Relaxed structures: Nb4C2PS

Biaxial strain was applied to Nb4C2PS in the (0001) plane. Positive strain is tensile. The atoms and the rest of the lattice relaxed, so that the only stress is the imposed one.

Nb4C2PS (P-6m2), -2.4% biaxial strain in the (0001) plane, relaxed in PBE:
{"group": "P-6m2", "cell": {"a": 3.223, "c": 11.922}, "sites": [["C", "2i", "2/3", "1/3", 0.2505], ["Nb", "2g", 0, 0, 0.154], ["Nb", "2h", "1/3", "2/3", 0.3509], ["P", "1b", 0, 0, 0.5], ["S", "1c", "1/3", "2/3", 0]]}

Nb4C2PS (P-6m2), -1.2% biaxial strain in the (0001) plane, relaxed in PBE:
{"group": "P-6m2", "cell": {"a": 3.263, "c": 11.776}, "sites": [["C", "2i", "2/3", "1/3", 0.2502], ["Nb", "2g", 0, 0, 0.1546], ["Nb", "2h", "1/3", "2/3", 0.3507], ["P", "1b", 0, 0, 0.5], ["S", "1c", "1/3", "2/3", 0]]}

Nb4C2PS (P-6m2), +1.2% biaxial strain in the (0001) plane, relaxed in PBE:
{"group": "P-6m2", "cell": {"a": 3.342, "c": 11.508}, "sites": [["C", "2i", "2/3", "1/3", 0.2497], ["Nb", "2g", 0, 0, 0.1559], ["Nb", "2h", "1/3", "2/3", 0.35], ["P", "1b", 0, 0, 0.5], ["S", "1c", "1/3", "2/3", 0]]}

Nb4C2PS (P-6m2), +2.4% biaxial strain in the (0001) plane, relaxed in PBE:
{"group": "P-6m2", "cell": {"a": 3.382, "c": 11.39}, "sites": [["C", "2i", "2/3", "1/3", 0.2494], ["Nb", "2g", 0, 0, 0.1562], ["Nb", "2h", "1/3", "2/3", 0.3493], ["P", "1b", 0, 0, 0.5], ["S", "1c", "1/3", "2/3", 0]]}

Nb4C2PS (P-6m2), +2.4% biaxial strain in the (0001) plane, other dimensions held, relaxed in PBE:
{"group": "P-6m2", "cell": {"a": 3.382, "c": 11.637}, "sites": [["C", "2i", "2/3", "1/3", 0.2499], ["Nb", "2g", 0, 0, 0.1577], ["Nb", "2h", "1/3", "2/3", 0.3498], ["P", "1b", 0, 0, 0.5], ["S", "1c", "1/3", "2/3", 0]]}
